AsSb3STe2Se3 (Cm)

AsSb3STe2Se3 was built from BiSb3STe5 (Cm; itself made from Sb2Te3 by substitution) by replacing 60% of the Te by Se in an ordered pattern, then replacing Bi by As.

We optimised the atoms and lattice with plane-wave PBE+D3(BJ), keeping the symmetry.

Computing times, on virtual CPUs of a shared Intel Xeon (Granite Rapids) server
Method | k-points | One run
PBE+D3(BJ) | 9×9×4 | 3.4 min on 4 CPUs
One run is the wall time to compute the 10-atom cell from scratch, at fixed geometry with those k-points, plus any analysis of its bands, orbitals and charges, which differs between methods.

Spin-orbit coupling is left out of the properties listed below, though the crystal holds Te. The formation energy's elemental references include the S8 molecule.

The crystal is monoclinic (Cm). Its primitive cell in JSON:
{"lattice_angstrom": [[7.1804, -1.9917, -0.1127], [7.1804, 1.9917, -0.1127], [-1.0654, 0.0, 9.4804]], "species": ["S", "Sb", "Sb", "Sb", "Se", "Se", "Se", "Te", "Te", "As"], "fractional": [[0.1602, 0.1602, 0.6625], [0.9931, 0.9931, 0.2195], [0.0155, 0.0155, 0.7871], [0.7609, 0.7609, 0.8051], [0.8349, 0.8349, 0.3392], [0.5787, 0.5787, 0.3746], [0.3606, 0.3606, 0.0038], [0.4115, 0.4115, 0.614], [0.6339, 0.6339, 0.0145], [0.2506, 0.2506, 0.1796]]}

Property | PBE+D3(BJ)
Band gap (eV) | 0.22
Formation energy (eV/atom) | −0.141
Volume per atom (Å³) | 27.07